Relaxed structures: MgTaRuIr

In MgTaRuIr, every Ta atom was replaced by Ti, Nb or Mo. Each began in the structure of MgTaRuIr, and the atoms and the lattice relaxed within its symmetry.

MgTaRuIr (F-43m), relaxed in LDA (VASP):
{"group": "F-43m", "cell": {"a": 6.178}, "sites": [["Ir", "4d", 0.25, 0.25, 0.75], ["Mg", "4a", 0, 0, 0], ["Ru", "4c", 0.25, 0.25, 0.25], ["Ta", "4b", 0, 0, 0.5]]}

MgTaRuIr (F-43m), relaxed in TPSS (VASP):
{"group": "F-43m", "cell": {"a": 6.248}, "sites": [["Ir", "4d", 0.25, 0.25, 0.75], ["Mg", "4a", 0, 0, 0], ["Ru", "4c", 0.25, 0.25, 0.25], ["Ta", "4b", 0, 0, 0.5]]}

MgTaRuIr (F-43m), relaxed in HSEsol (VASP):
{"group": "F-43m", "cell": {"a": 6.179}, "sites": [["Ir", "4d", 0.25, 0.25, 0.75], ["Mg", "4a", 0, 0, 0], ["Ru", "4c", 0.25, 0.25, 0.25], ["Ta", "4b", 0, 0, 0.5]]}

MgTiRuIr (F-43m), relaxed in PBEsol (Quantum ESPRESSO):
{"group": "F-43m", "cell": {"a": 6.118}, "sites": [["Ir", "4d", 0.25, 0.25, 0.75], ["Mg", "4a", 0, 0, 0], ["Ru", "4c", 0.25, 0.25, 0.25], ["Ti", "4b", 0, 0, 0.5]]}

MgTiRuIr (F-43m), relaxed in LDA (VASP):
{"group": "F-43m", "cell": {"a": 6.079}, "sites": [["Ir", "4d", 0.25, 0.25, 0.75], ["Mg", "4a", 0, 0, 0], ["Ru", "4c", 0.25, 0.25, 0.25], ["Ti", "4b", 0, 0, 0.5]]}

MgTiRuIr (F-43m), relaxed in TPSS (VASP):
{"group": "F-43m", "cell": {"a": 6.158}, "sites": [["Ir", "4d", 0.25, 0.25, 0.75], ["Mg", "4a", 0, 0, 0], ["Ru", "4c", 0.25, 0.25, 0.25], ["Ti", "4b", 0, 0, 0.5]]}

MgNbRuIr (F-43m), relaxed in LDA (VASP):
{"group": "F-43m", "cell": {"a": 6.192}, "sites": [["Ir", "4d", 0.25, 0.25, 0.75], ["Mg", "4a", 0, 0, 0], ["Nb", "4b", 0, 0, 0.5], ["Ru", "4c", 0.25, 0.25, 0.25]]}

MgNbRuIr (F-43m), relaxed in TPSS (VASP):
{"group": "F-43m", "cell": {"a": 6.267}, "sites": [["Ir", "4d", 0.25, 0.25, 0.75], ["Mg", "4a", 0, 0, 0], ["Nb", "4b", 0, 0, 0.5], ["Ru", "4c", 0.25, 0.25, 0.25]]}

MgMoRuIr (F-43m), relaxed in PBEsol (Quantum ESPRESSO):
{"group": "F-43m", "cell": {"a": 6.141}, "sites": [["Ir", "4d", 0.25, 0.25, 0.75], ["Mg", "4a", 0, 0, 0], ["Mo", "4b", 0, 0, 0.5], ["Ru", "4c", 0.25, 0.25, 0.25]]}

MgMoRuIr (F-43m), relaxed in LDA (VASP):
{"group": "F-43m", "cell": {"a": 6.111}, "sites": [["Ir", "4d", 0.25, 0.25, 0.75], ["Mg", "4a", 0, 0, 0], ["Mo", "4b", 0, 0, 0.5], ["Ru", "4c", 0.25, 0.25, 0.25]]}

MgMoRuIr (F-43m), relaxed in TPSS (VASP):
{"group": "F-43m", "cell": {"a": 6.184}, "sites": [["Ir", "4d", 0.25, 0.25, 0.75], ["Mg", "4a", 0, 0, 0], ["Mo", "4b", 0, 0, 0.5], ["Ru", "4c", 0.25, 0.25, 0.25]]}

MgMoRuIr (F-43m), held on the lattice of MgTaRuIr, spin-polarized, relaxed in r2SCAN (VASP):
{"group": "F-43m", "cell": {"a": 6.238}, "sites": [["Ir", "4d", 0.25, 0.25, 0.75], ["Mg", "4a", 0, 0, 0], ["Mo", "4b", 0, 0, 0.5], ["Ru", "4c", 0.25, 0.25, 0.25]]}

MgMoRuIr (F-43m), held on the lattice of MgTaRuIr, spin-polarized, relaxed in PBEsol (Quantum ESPRESSO):
{"group": "F-43m", "cell": {"a": 6.207}, "sites": [["Ir", "4d", 0.25, 0.25, 0.75], ["Mg", "4a", 0, 0, 0], ["Mo", "4b", 0, 0, 0.5], ["Ru", "4c", 0.25, 0.25, 0.25]]}

MgMoRuIr (F-43m), held on the lattice of MgTaRuIr, spin-polarized, relaxed in LDA (VASP):
{"group": "F-43m", "cell": {"a": 6.178}, "sites": [["Ir", "4d", 0.25, 0.25, 0.75], ["Mg", "4a", 0, 0, 0], ["Mo", "4b", 0, 0, 0.5], ["Ru", "4c", 0.25, 0.25, 0.25]]}

MgMoRuIr (F-43m), held on the lattice of MgTaRuIr, spin-polarized, relaxed in TPSS (VASP):
{"group": "F-43m", "cell": {"a": 6.249}, "sites": [["Ir", "4d", 0.25, 0.25, 0.75], ["Mg", "4a", 0, 0, 0], ["Mo", "4b", 0, 0, 0.5], ["Ru", "4c", 0.25, 0.25, 0.25]]}
